Tetragonal MoPd4 from first principles

MoPd4 was derived from MoPt4 (I4/mmm) by replacing Pt by Pd.

How was it computed?
Our DFT code relaxed the cell in r2SCAN, with our DFT code's soft PAW datasets, plane waves to 500 eV, Gaussian smearing of 0.1 eV. A copy was also relaxed with the hybrid HSE06 (our DFT code), PBEsol (VASP) and the machine-learned potential PET-MAD-S 1.6.

Computing times, on virtual CPUs of a shared AMD EPYC server
Method | k-points | One run
r2SCAN (our DFT code) | 13×13×13 | 84 s on 1 CPU
PBEsol (VASP) | 13×13×13 | not given
r2SCAN+SOC (our DFT code) | 13×13×13 | 2.5 min on 2 CPUs
TM (VASP) | 13×13×13 | not given
HSE06 (our DFT code) | 11×11×11 | 44 s on 12 CPUs
PET-MAD-S 1.6 | n/a | under 1 s on 1 CPU
One run is the wall time to compute the 5-atom cell from scratch, at fixed geometry with those k-points, plus any analysis of its bands, orbitals and charges, which differs between methods.

HSE06 tends to make a metal's bands too wide and its moments too large, so a GGA is often nearer to measurement. The density of states is a broadened average over interpolated bands, and can be 20% or more from the value at the Fermi level itself.

What does the calculation predict?
Formation energy (eV/atom): r2SCAN gives −0.066, HSE06 gives −0.097, PBEsol gives −0.084, PET-MAD-S 1.6 gives −0.063
Volume per atom (Å³): r2SCAN gives 14.95, HSE06 gives 14.87, PBEsol gives 14.61, PET-MAD-S 1.6 gives 14.93
Bulk modulus (GPa): PET-MAD-S 1.6 gives 182
Density of states at E_F (states/eV per atom): r2SCAN gives 0.92, HSE06 gives 0.62, PBEsol gives 1.04

It has no band gap in r2SCAN, and the states at the Fermi level are mainly Pd d and Mo d. It has none in HSE06 either.

What is known of its stability?
At 0 K, PET-MAD-S 1.6 finds no imaginary vibration in a supercell of 80 atoms.

Where are the atoms?
Tetragonal, I4/mmm (No. 139), with a = 2.743 Å, c = 19.870 Å
Mo 2a (0, 0, 0)
Pd 4e (0, 0, 0.1996), 4e (0, 0, 0.4031)